Relaxed structures: HfTi2NbN4

The amount of Zr in HfTi2NbN4 was varied, by putting it in place of one Hf atom in cells of 48 and 32 atoms. In each cell the atoms and the lattice relaxed.

HfTi2NbN4 (C2/m), relaxed in r2SCAN:
{"group": "C2/m", "cell": {"a": 10.197, "b": 3.067, "c": 5.392, "beta": 100.28}, "sites": [["Hf", "2b", 0, 0.5, 0], ["N", "4i", 0.1313, 0, 0.8821], ["N", "4i", 0.1325, 0.5, 0.3712], ["Nb", "2c", 0, 0, 0.5], ["Ti", "4i", 0.2409, 0.5, 0.7371]]}

Zr substituting for Hf in HfTi2NbN4 (C2/m), 16.7% Zr, relaxed in r2SCAN:
{"group": "C2/m", "cell": {"a": 13.462, "b": 9.204, "c": 10.21, "beta": 128.02}, "sites": [["Hf", "2b", 0, 0.5, 0], ["Hf", "4g", 0, 0.1665, 0], ["Hf", "4h", 0, 0.3329, 0.5], ["N", "4i", 0.059, 0.5, 0.6904], ["N", "4i", 0.0591, 0, 0.1903], ["N", "4i", 0.1854, 0.5, 0.0529], ["N", "4i", 0.1878, 0, 0.5531], ["N", "8j", 0.0594, 0.1689, 0.6926], ["N", "8j", 0.0596, 0.3334, 0.1904], ["N", "8j", 0.1858, 0.1668, 0.0538], ["N", "8j", 0.1858, 0.3328, 0.5536], ["Nb", "4i", 0.2497, 0.5, 0.7495], ["Nb", "8j", 0.2492, 0.1654, 0.7496], ["Ti", "4i", 0.1307, 0.5, 0.373], ["Ti", "4i", 0.131, 0, 0.8712], ["Ti", "8j", 0.1312, 0.1666, 0.3725], ["Ti", "8j", 0.1317, 0.3336, 0.8732], ["Zr", "2c", 0, 0, 0.5]]}

Zr substituting for Hf in HfTi2NbN4 (C2/m), 16.7% Zr, relaxed in PBEsol:
{"group": "C2/m", "cell": {"a": 13.371, "b": 9.156, "c": 10.146, "beta": 128.17}, "sites": [["Hf", "2b", 0, 0.5, 0], ["Hf", "4g", 0, 0.1666, 0], ["Hf", "4h", 0, 0.333, 0.5], ["N", "4i", 0.06, 0, 0.192], ["N", "4i", 0.0601, 0.5, 0.6921], ["N", "4i", 0.1868, 0.5, 0.0552], ["N", "4i", 0.1886, 0, 0.5552], ["N", "8j", 0.0603, 0.3334, 0.1919], ["N", "8j", 0.0604, 0.1686, 0.694], ["N", "8j", 0.1868, 0.333, 0.5551], ["N", "8j", 0.1868, 0.1667, 0.0553], ["Nb", "4i", 0.2498, 0.5, 0.7496], ["Nb", "8j", 0.2494, 0.1661, 0.7496], ["Ti", "4i", 0.1299, 0.5, 0.3742], ["Ti", "4i", 0.13, 0, 0.8729], ["Ti", "8j", 0.1303, 0.1666, 0.3739], ["Ti", "8j", 0.1308, 0.3336, 0.8746], ["Zr", "2c", 0, 0, 0.5]]}

Zr substituting for Hf in HfTi2NbN4 (C2/m), 25% Zr, relaxed in r2SCAN (doubtful: the cells may differ in a second way, such as a distortion that only some of them made, so their differences needn't come from the stated change):
{"group": "P-1", "cell": {"a": 6.882, "b": 6.909, "c": 8.156, "alpha": 75.04, "beta": 65.64, "gamma": 72.59}, "sites": [["Hf", "1f", 0.5, 0, 0.5], ["Hf", "2i", 0.2497, 0.2506, 0.2497], ["N", "2i", 0.0131, 0.2109, 0.9179], ["N", "2i", 0.0978, 0.6669, 0.7139], ["N", "2i", 0.1499, 0.0878, 0.533], ["N", "2i", 0.2217, 0.5348, 0.3419], ["N", "2i", 0.2783, 0.9655, 0.1582], ["N", "2i", 0.3546, 0.4117, 0.9664], ["N", "2i", 0.4032, 0.8357, 0.7825], ["N", "2i", 0.4869, 0.2856, 0.5814], ["Nb", "2i", 0.134, 0.3684, 0.633], ["Nb", "2i", 0.365, 0.1326, 0.8682], ["Ti", "2i", 0.0701, 0.9488, 0.8114], ["Ti", "2i", 0.1861, 0.7999, 0.4373], ["Ti", "2i", 0.3135, 0.7005, 0.062], ["Ti", "2i", 0.4288, 0.5499, 0.6889], ["Zr", "1c", 0, 0.5, 0]]}

Zr substituting for Hf in HfTi2NbN4 (C2/m), 25% Zr, relaxed in PBEsol (doubtful: the cells may differ in a second way, such as a distortion that only some of them made, so their differences needn't come from the stated change):
{"group": "P-1", "cell": {"a": 6.838, "b": 6.862, "c": 8.099, "alpha": 75.11, "beta": 65.37, "gamma": 72.58}, "sites": [["Hf", "1f", 0.5, 0, 0.5], ["Hf", "2i", 0.2498, 0.2505, 0.2497], ["N", "2i", 0.0185, 0.2107, 0.9142], ["N", "2i", 0.1001, 0.6658, 0.7132], ["N", "2i", 0.1493, 0.087, 0.5343], ["N", "2i", 0.2236, 0.5351, 0.3415], ["N", "2i", 0.2767, 0.965, 0.1586], ["N", "2i", 0.3546, 0.4125, 0.9652], ["N", "2i", 0.4008, 0.8362, 0.7838], ["N", "2i", 0.4816, 0.2863, 0.5851], ["Nb", "2i", 0.129, 0.3712, 0.6302], ["Nb", "2i", 0.3698, 0.1298, 0.8709], ["Ti", "2i", 0.0665, 0.9458, 0.8129], ["Ti", "2i", 0.1861, 0.8027, 0.4366], ["Ti", "2i", 0.3131, 0.6977, 0.0628], ["Ti", "2i", 0.4325, 0.5528, 0.6874], ["Zr", "1c", 0, 0.5, 0]]}
